Relaxed structures: NaAsSe2

In NaAsSe2, every As atom was replaced by Sb or Bi. Each began in the structure of NaAsSe2, and the atoms and the lattice relaxed within its symmetry.

NaAsSe2 (R-3m), relaxed in PBE+D3(BJ) (our DFT code):
{"group": "R-3m", "cell": {"a": 3.882, "c": 20.598}, "sites": [["As", "3a", 0, 0, 0], ["Na", "3b", 0, 0, 0.5], ["Se", "6c", 0, 0, 0.2598]]}

NaBiSe2 (R-3m), relaxed in PBE+D3(BJ) (our DFT code):
{"group": "R-3m", "cell": {"a": 4.169, "c": 20.792}, "sites": [["Bi", "3a", 0, 0, 0], ["Na", "3b", 0, 0, 0.5], ["Se", "6c", 0, 0, 0.2515]]}

NaSbSe2 (R-3m), held on the lattice of NaAsSe2, relaxed in PBEsol (VASP):
{"group": "R-3m", "cell": {"a": 3.881, "c": 20.835}, "sites": [["Na", "3b", 0, 0, 0.5], ["Sb", "3a", 0, 0, 0], ["Se", "6c", 0, 0, 0.2523]]}

NaSbSe2 (R-3m), held on the lattice of NaAsSe2, relaxed in r2SCAN (our DFT code):
{"group": "R-3m", "cell": {"a": 3.914, "c": 20.851}, "sites": [["Na", "3b", 0, 0, 0.5], ["Sb", "3a", 0, 0, 0], ["Se", "6c", 0, 0, 0.2521]]}
